Relaxed structures: CaLa

In CaLa, every Ca atom was replaced by Sc, Sr or Y. Each began in the structure of CaLa, and the atoms and the lattice relaxed within its symmetry.

CaLa (P-6m2), relaxed in r2SCAN (our DFT code):
{"group": "P-6m2", "cell": {"a": 3.784, "c": 6.407}, "sites": [["Ca", "1a", 0, 0, 0], ["La", "1d", "1/3", "2/3", 0.5]]}

CaLa (P-6m2), relaxed in PBEsol (our DFT code):
{"group": "P-6m2", "cell": {"a": 3.692, "c": 6.231}, "sites": [["Ca", "1a", 0, 0, 0], ["La", "1d", "1/3", "2/3", 0.5]]}

CaLa (P-6m2), relaxed in LDA (VASP):
{"group": "P-6m2", "cell": {"a": 3.63, "c": 6.088}, "sites": [["Ca", "1a", 0, 0, 0], ["La", "1d", "1/3", "2/3", 0.5]]}

ScLa (P-6m2), relaxed in r2SCAN (our DFT code):
{"group": "P-6m2", "cell": {"a": 3.552, "c": 5.623}, "sites": [["La", "1d", "1/3", "2/3", 0.5], ["Sc", "1a", 0, 0, 0]]}

ScLa (P-6m2), relaxed in PBEsol (our DFT code):
{"group": "P-6m2", "cell": {"a": 3.441, "c": 5.559}, "sites": [["La", "1d", "1/3", "2/3", 0.5], ["Sc", "1a", 0, 0, 0]]}

ScLa (P-6m2), relaxed in LDA (VASP):
{"group": "P-6m2", "cell": {"a": 3.385, "c": 5.456}, "sites": [["La", "1d", "1/3", "2/3", 0.5], ["Sc", "1a", 0, 0, 0]]}

SrLa (P-6m2), relaxed in r2SCAN (our DFT code):
{"group": "P-6m2", "cell": {"a": 3.962, "c": 6.636}, "sites": [["La", "1d", "1/3", "2/3", 0.5], ["Sr", "1a", 0, 0, 0]]}

SrLa (P-6m2), relaxed in LDA (VASP):
{"group": "P-6m2", "cell": {"a": 3.782, "c": 6.307}, "sites": [["La", "1d", "1/3", "2/3", 0.5], ["Sr", "1a", 0, 0, 0]]}

YLa (P-6m2), relaxed in r2SCAN (our DFT code):
{"group": "P-6m2", "cell": {"a": 3.74, "c": 5.885}, "sites": [["La", "1d", "1/3", "2/3", 0.5], ["Y", "1a", 0, 0, 0]]}

SrLa (P-6m2), held on the lattice of CaLa, relaxed in r2SCAN (our DFT code):
{"group": "P-6m2", "cell": {"a": 3.784, "c": 6.407}, "sites": [["La", "1d", "1/3", "2/3", 0.5], ["Sr", "1a", 0, 0, 0]]}

SrLa (P-6m2), held on the lattice of CaLa, relaxed in PBEsol (our DFT code):
{"group": "P-6m2", "cell": {"a": 3.692, "c": 6.231}, "sites": [["La", "1d", "1/3", "2/3", 0.5], ["Sr", "1a", 0, 0, 0]]}

SrLa (P-6m2), held on the lattice of CaLa, relaxed in LDA (VASP):
{"group": "P-6m2", "cell": {"a": 3.63, "c": 6.088}, "sites": [["La", "1d", "1/3", "2/3", 0.5], ["Sr", "1a", 0, 0, 0]]}
